Relaxed structures: V3Si

Hydrostatic pressure was applied to V3Si. The atoms and the lattice relaxed at each pressure.

V3Si (Pm-3n), at 3 GPa, relaxed in r2SCAN (our DFT code):
{"group": "Pm-3n", "cell": {"a": 4.655}, "sites": [["Si", "2a", 0, 0, 0], ["V", "6c", 0, 0.5, 0.25]]}

V3Si (Pm-3n), at 3 GPa, relaxed in PBEsol (our DFT code):
{"group": "Pm-3n", "cell": {"a": 4.628}, "sites": [["Si", "2a", 0, 0, 0], ["V", "6c", 0, 0.5, 0.25]]}

V3Si (Pm-3n), at 3 GPa, relaxed in PBE (VASP):
{"group": "Pm-3n", "cell": {"a": 4.68}, "sites": [["Si", "2a", 0, 0, 0], ["V", "6c", 0, 0.5, 0.25]]}

V3Si (Pm-3n), at 6 GPa, relaxed in r2SCAN (our DFT code):
{"group": "Pm-3n", "cell": {"a": 4.634}, "sites": [["Si", "2a", 0, 0, 0], ["V", "6c", 0, 0.5, 0.25]]}

V3Si (Pm-3n), at 6 GPa, relaxed in PBEsol (our DFT code):
{"group": "Pm-3n", "cell": {"a": 4.607}, "sites": [["Si", "2a", 0, 0, 0], ["V", "6c", 0, 0.5, 0.25]]}

V3Si (Pm-3n), at 6 GPa, relaxed in PBE (VASP):
{"group": "Pm-3n", "cell": {"a": 4.658}, "sites": [["Si", "2a", 0, 0, 0], ["V", "6c", 0, 0.5, 0.25]]}

V3Si (Pm-3n), at 9 GPa, relaxed in r2SCAN (our DFT code):
{"group": "Pm-3n", "cell": {"a": 4.615}, "sites": [["Si", "2a", 0, 0, 0], ["V", "6c", 0, 0.5, 0.25]]}

V3Si (Pm-3n), at 9 GPa, relaxed in PBEsol (our DFT code):
{"group": "Pm-3n", "cell": {"a": 4.588}, "sites": [["Si", "2a", 0, 0, 0], ["V", "6c", 0, 0.5, 0.25]]}

V3Si (Pm-3n), at 9 GPa, relaxed in PBE (VASP):
{"group": "Pm-3n", "cell": {"a": 4.637}, "sites": [["Si", "2a", 0, 0, 0], ["V", "6c", 0, 0.5, 0.25]]}

V3Si (Pm-3n), at 12 GPa, relaxed in PBE (VASP):
{"group": "Pm-3n", "cell": {"a": 4.618}, "sites": [["Si", "2a", 0, 0, 0], ["V", "6c", 0, 0.5, 0.25]]}
